Crystal record: BiInSb2Te6 (R3m)

The starting structure is that of BiSb3Te6 (R3m), with 1/3 of the Sb replaced by In in one ordered arrangement.

Method
Our DFT code relaxed the cell in PBE+D3(BJ), with our DFT code's soft PAW datasets, plane waves to 420 eV, Gaussian smearing of 0.1 eV.

Computing times, on virtual CPUs of a shared Intel Xeon (Granite Rapids) server
Method | k-points | One run
PBE+D3(BJ) (our DFT code) | 9×9×9 | 4.1 min on 4 CPUs
r2SCAN (our DFT code) | 9×9×9 | 7.1 min on 2 CPUs
One run is the wall time to compute the 10-atom cell from scratch, at fixed geometry with those k-points, plus any analysis of its bands, orbitals and charges, which differs between methods.

The density of states is a broadened average over interpolated bands, and can be 20% or more from the value at the Fermi level itself.

Structure
The crystal is trigonal (R3m). Its primitive cell in extended XYZ format, in Å:
10
Lattice="2.152 1.2425 19.7459 -2.152 1.2425 19.7459 0 -2.4849 19.7459" pbc="T T T"
In 0 0 41.427
Sb 0 0 17.832
Sb 0 0 11.902
Te 0 0 23.187
Te 0 0 53.098
Te 0 0 6.109
Te 0 0 35.889
Te 0 0 0.031
Te 0 0 29.72
Bi 0 0 47.375

Properties
Method | Formation energy (eV/atom) | Volume per atom (Å³) | Density of states at E_F (states/eV per atom)
PBE+D3(BJ) | −0.181 | 31.68 | 0.02

It has no band gap in PBE+D3(BJ), and the states at the Fermi level are mainly Te p.

Stability
At 0 K, local-orbital LDA in the program CP2K finds no imaginary vibration at the zone centre.